Crystal record: PdCoNiAuIn6 (Pm)

This crystal was modelled from PdNi2AgIn6 (Pm; itself made from Ni2In3 by substitution) by replacing Ag by Au, then replacing 50% of the Ni by Co in an ordered pattern.

Method
VASP relaxed the cell in r2SCAN, with PBE PAW potentials (Co, Ni, Pd, In_d, Au), a 450 eV cutoff, Gaussian smearing of 0.1 eV. A copy was also relaxed with the machine-learned potential PET-OMat-S.

Computing times, on virtual CPUs of a shared Intel Xeon server
Method | k-points | One run
r2SCAN (VASP) | 6×7×4 | not given
SCAN (VASP) | 6×7×4 | not given
PET-OMat-S | n/a | under 1 s on 1 CPU
PBEsol+DMFT (w2dynamics) | 8×6×4 | 7.7 min on 16 CPUs
One run is the wall time to compute the 10-atom cell from scratch, at fixed geometry with those k-points, plus any analysis of its bands, orbitals and charges, which differs between methods. DMFT's k-points and times are for primitive cells, which can have fewer atoms, and one run covers its bands and all the iterations of its loop.

The properties listed below are for a state with no moment on Co or Ni. Optical values are for the mean permittivity over polarisations, from direct transitions, broadened by 0.1 eV or more, and lack excitons, local fields and phonons. They have a k-mesh of their own (8×10×6), which can leave them a few per cent off. Free electrons have Gaussian fillings of 0.2 eV here, and an assumed damping of 0.1 eV. In tests on known metals, the reflectance of orange or red light was typically 5 points off, but up to 30 in coloured ones such as copper and gold. In tests on known crystals, the index and extinction at 193 nm were typically 0.1 off, and at times 0.6. The density of states is a broadened average over interpolated bands, and can be 20% or more from the value at the Fermi level itself.

Structure
The crystal is monoclinic, Pm (No. 6), with a = 5.496 Å, b = 4.503 Å, c = 7.806 Å, β = 90.9°. Its sites are Co 1b (0.136, 1/2, 0.838); Ni 1b (0.863, 1/2, 0.162); Pd 1a (0.160, 0, 0.334); Au 1a (0.825, 0, 0.661); In 1a (0.335, 0, 0.683), 1b (0.637, 1/2, 0.848), 1a (0.014, 0, 0.001), 1b (0.356, 1/2, 0.162), 1a (0.655, 0, 0.312), 1b (0.020, 1/2, 0.499).

Properties
Property | Method and value
Formation energy (eV/atom) | r2SCAN gives −0.207, PET-OMat-S gives −0.168
Volume per atom (Å³) | r2SCAN gives 19.31, PET-OMat-S gives 19.96
Reflectance at 589 nm (%) | r2SCAN gives 57.5
Refractive index at 589 nm | r2SCAN gives 3.56
Extinction coefficient at 193 nm | r2SCAN gives 2.04
Bulk modulus (GPa) | PET-OMat-S gives 84
Density of states within 0.4 eV of E_F (states/eV per atom) | r2SCAN gives 0.36

It has no band gap in r2SCAN. Dynamical mean-field theory (PBEsol+DMFT in w2dynamics; U = 7.3 eV and J = 0.88 eV on Co d; U = 8.5 eV and J = 0.93 eV on Ni d) describes the paramagnet at 600 K. Such results depend on U and J. The paramagnet is a Fermi liquid. It has a mass enhancement of 1.3 and no large unscreened d moment.

Stability
At 0 K, PET-OMat-S finds no imaginary vibration in a supercell of 80 atoms. Its r2SCAN energy of mixing from PdNi2AuIn6 and PdCo2AuIn6 in the Pm structure is −3 meV/atom.